Relaxed structures: BN

One point defect at a time was put into strained BN: B vacancy; N vacancy; B interstitial. The perfect cell has 32 atoms. Its lattice was held, and the atoms relaxed.

BN (Cmc21), under +1% of biaxial strain in the (11-20) plane, relaxed in PBEsol (VASP):
{"group": "Cmc2_1", "cell": {"a": 2.537, "b": 4.448, "c": 4.247}, "sites": [["B", "4a", 0, 0.3333, 0.4998], ["N", "4a", 0, 0.3338, 0.1252]]}

A neutral B vacancy in BN (Cmc21), under +1% of biaxial strain in the (11-20) plane, 32-atom cell, spin-polarized, relaxed in PBEsol (VASP):
31
Lattice="-4.2473 4.4478 0 -4.2473 -4.4478 0 4.2473 0 5.0746" pbc="T T T"
B -4.246 -2.958 0.004
B -4.244 1.47 0.002
N -2.663 1.477 0.002
N -2.504 -0.74 1.269
B 0.018 -0.732 1.269
B -2.134 0.739 1.269
N -0.519 0.744 1.269
B -6.363 0.756 1.269
N -4.836 0.889 1.269
N -2.635 3.711 1.269
N -2.664 -2.959 2.543
B -2.133 -1.48 2.538
N -0.519 -1.477 2.538
B -4.244 1.47 2.535
N -2.663 1.477 2.535
B 0.002 1.49 2.534
B -2.114 2.957 2.545
N -0.586 2.888 2.649
N -0.54 -3.72 3.795
B -4.241 -0.738 3.78
N -2.663 -0.736 3.8
B 0.007 -0.738 3.832
N 1.584 -0.736 3.812
B -2.129 0.739 3.807
N -0.54 0.728 3.817
B 2.119 0.739 3.805
N -0.586 -1.559 4.963
B -2.114 -1.49 5.067
B 2.115 -1.48 5.074
N -2.664 1.489 5.069
N -0.519 2.971 5.074

A neutral N vacancy in BN (Cmc21), under +1% of biaxial strain in the (11-20) plane, 32-atom cell, spin-polarized, relaxed in PBEsol (VASP):
31
Lattice="-4.2473 4.4478 0 -4.2473 -4.4478 0 4.2473 0 5.0746" pbc="T T T"
B -2.077 -1.479 0.023
N -6.904 1.512 0.011
B -4.245 1.466 0.009
N -2.656 1.452 0.012
B -4.359 -0.754 1.269
B 0.013 -0.741 1.269
N -4.798 0.736 1.269
N -0.517 0.747 1.269
B -6.38 0.756 1.269
B -2.061 0.76 1.269
N -2.662 3.709 1.269
N -2.657 -2.936 2.526
N -4.808 -1.491 2.546
B -2.077 -1.479 2.514
N -0.517 -1.488 2.538
B -4.245 1.466 2.528
N -2.656 1.452 2.525
B 0.005 1.497 2.541
B -2.13 2.957 2.552
N -0.531 -3.709 3.805
B -4.247 -0.742 3.791
N -2.661 -0.733 3.766
B 0 -0.742 3.821
N 1.587 -0.733 3.846
B -2.117 0.745 3.8
N -0.531 0.738 3.807
B 2.13 0.745 3.812
B 0.005 -2.951 5.071
B -2.13 -1.491 5.06
N -0.56 -1.491 5.066
N -0.517 2.96 5.074

A neutral B interstitial in BN (Cmc21), under +1% of biaxial strain in the (11-20) plane, 32-atom cell, spin-polarized, relaxed in PBEsol (VASP):
33
Lattice="-4.2473 4.4478 0 -4.2473 -4.4478 0 4.2473 0 5.0746" pbc="T T T"
B 0.06 -0.798 1.254
B -4.285 -0.72 1.317
B -6.352 0.661 1.269
N -4.775 0.716 1.263
N -0.517 0.699 1.253
B -2.1 0.814 1.306
N -2.608 3.642 1.284
N -2.763 -0.549 1.374
N -2.651 -2.932 2.464
N -4.783 -1.512 2.546
B -2.111 -1.489 2.451
N -0.536 -1.512 2.491
B -4.232 1.465 2.528
B 0.016 1.465 2.509
N -2.651 1.516 2.573
B -2.111 2.959 2.587
B -0.038 -0.72 3.721
N 1.484 -0.549 3.664
B 2.148 0.814 3.732
N -0.517 -3.749 3.784
B -4.187 -0.798 3.784
N -2.608 -0.806 3.754
B -2.105 0.661 3.769
N -0.527 0.716 3.775
B 0.035 -3.037 5.056
B -2.079 -1.505 5.056
N -0.464 -1.516 5.056
B 1.661 -0.922 5.056
N -2.645 1.202 5.056
B 0.112 1.412 5.056
N 1.669 1.476 5.056
B -1.719 2.364 5.056
N -0.323 2.848 5.056
